Relaxed structures: La2Fe2O3S2

A uniaxial stress strained La2Fe2O3S2 along [110]. Positive strain is tensile. The atoms and the rest of the lattice relaxed, so that the only stress is the imposed one.

La2Fe2O3S2 (I4/mmm), spin-polarized, relaxed in r2SCAN (VASP):
{"group": "I4/mmm", "cell": {"a": 4.026, "c": 17.988}, "sites": [["Fe", "4c", 0, 0.5, 0], ["La", "4e", 0, 0, 0.1809], ["O", "2a", 0, 0, 0], ["O", "4d", 0, 0.5, 0.25], ["S", "4e", 0, 0, 0.4077]]}

La2Fe2O3S2 (I4/mmm), spin-polarized, relaxed in PBEsol (Quantum ESPRESSO):
{"group": "I4/mmm", "cell": {"a": 3.972, "c": 17.65}, "sites": [["Fe", "4c", 0, 0.5, 0], ["La", "4e", 0, 0, 0.1792], ["O", "2a", 0, 0, 0], ["O", "4d", 0, 0.5, 0.25], ["S", "4e", 0, 0, 0.4088]]}

La2Fe2O3S2 (I4/mmm), -2.4% uniaxial strain along [110], spin-polarized, relaxed in r2SCAN (VASP):
{"group": "Fmmm", "cell": {"a": 5.556, "b": 5.733, "c": 18.166}, "sites": [["Fe", "8e", 0.25, 0.25, 0], ["La", "8i", 0, 0, 0.1807], ["O", "4a", 0, 0, 0], ["O", "8f", 0.25, 0.25, 0.25], ["S", "8i", 0, 0, 0.4078]]}

La2Fe2O3S2 (I4/mmm), -2.4% uniaxial strain along [110], spin-polarized, relaxed in PBEsol (Quantum ESPRESSO):
{"group": "Fmmm", "cell": {"a": 5.483, "b": 5.635, "c": 17.805}, "sites": [["Fe", "8e", 0.25, 0.25, 0], ["La", "8i", 0, 0, 0.1787], ["O", "4a", 0, 0, 0], ["O", "8f", 0.25, 0.25, 0.25], ["S", "8i", 0, 0, 0.4093]]}

La2Fe2O3S2 (I4/mmm), -1.2% uniaxial strain along [110], spin-polarized, relaxed in r2SCAN (VASP):
{"group": "Fmmm", "cell": {"a": 5.624, "b": 5.712, "c": 18.077}, "sites": [["Fe", "8e", 0.25, 0.25, 0], ["La", "8i", 0, 0, 0.1808], ["O", "4a", 0, 0, 0], ["O", "8f", 0.25, 0.25, 0.25], ["S", "8i", 0, 0, 0.4078]]}

La2Fe2O3S2 (I4/mmm), -1.2% uniaxial strain along [110], spin-polarized, relaxed in PBEsol (Quantum ESPRESSO):
{"group": "Fmmm", "cell": {"a": 5.551, "b": 5.63, "c": 17.729}, "sites": [["Fe", "8e", 0.25, 0.25, 0], ["La", "8i", 0, 0, 0.179], ["O", "4a", 0, 0, 0], ["O", "8f", 0.25, 0.25, 0.25], ["S", "8i", 0, 0, 0.4089]]}

La2Fe2O3S2 (I4/mmm), +1.2% uniaxial strain along [110], spin-polarized, relaxed in r2SCAN (VASP):
{"group": "Fmmm", "cell": {"a": 5.675, "b": 5.761, "c": 17.904}, "sites": [["Fe", "8e", 0.25, 0.25, 0], ["La", "8i", 0, 0, 0.181], ["O", "4a", 0, 0, 0], ["O", "8f", 0.25, 0.25, 0.25], ["S", "8i", 0, 0, 0.4077]]}

La2Fe2O3S2 (I4/mmm), +1.2% uniaxial strain along [110], spin-polarized, relaxed in PBEsol (Quantum ESPRESSO):
{"group": "Fmmm", "cell": {"a": 5.604, "b": 5.685, "c": 17.573}, "sites": [["Fe", "8e", 0.25, 0.25, 0], ["La", "8i", 0, 0, 0.1793], ["O", "4a", 0, 0, 0], ["O", "8f", 0.25, 0.25, 0.25], ["S", "8i", 0, 0, 0.4086]]}

La2Fe2O3S2 (I4/mmm), +2.4% uniaxial strain along [110], spin-polarized, relaxed in r2SCAN (VASP) (doubtful: two programs disagree under PBEsol):
{"group": "Fmmm", "cell": {"a": 5.657, "b": 5.829, "c": 17.824}, "sites": [["Fe", "8e", 0.25, 0.25, 0], ["La", "8i", 0, 0, 0.1812], ["O", "4a", 0, 0, 0], ["O", "8f", 0.25, 0.25, 0.25], ["S", "8i", 0, 0, 0.4076]]}

La2Fe2O3S2 (I4/mmm), +2.4% uniaxial strain along [110], spin-polarized, relaxed in PBEsol (Quantum ESPRESSO) (doubtful: two programs disagree under PBEsol):
{"group": "Fmmm", "cell": {"a": 5.59, "b": 5.753, "c": 17.499}, "sites": [["Fe", "8e", 0.25, 0.25, 0], ["La", "8i", 0, 0, 0.1795], ["O", "4a", 0, 0, 0], ["O", "8f", 0.25, 0.25, 0.25], ["S", "8i", 0, 0, 0.4084]]}

La2Fe2O3S2 (I4/mmm), +2.4% uniaxial strain along [110], other dimensions held, spin-polarized, relaxed in r2SCAN (VASP):
{"group": "Fmmm", "cell": {"a": 5.693, "b": 5.829, "c": 17.991}, "sites": [["Fe", "8e", 0.25, 0.25, 0], ["La", "8i", 0, 0, 0.1817], ["O", "4a", 0, 0, 0], ["O", "8f", 0.25, 0.25, 0.25], ["S", "8i", 0, 0, 0.408]]}

La2Fe2O3S2 (I4/mmm), +2.4% uniaxial strain along [110], other dimensions held, spin-polarized, relaxed in PBEsol (Quantum ESPRESSO):
{"group": "Fmmm", "cell": {"a": 5.618, "b": 5.753, "c": 17.649}, "sites": [["Fe", "8e", 0.25, 0.25, 0], ["La", "8i", 0, 0, 0.1801], ["O", "4a", 0, 0, 0], ["O", "8f", 0.25, 0.25, 0.25], ["S", "8i", 0, 0, 0.4084]]}
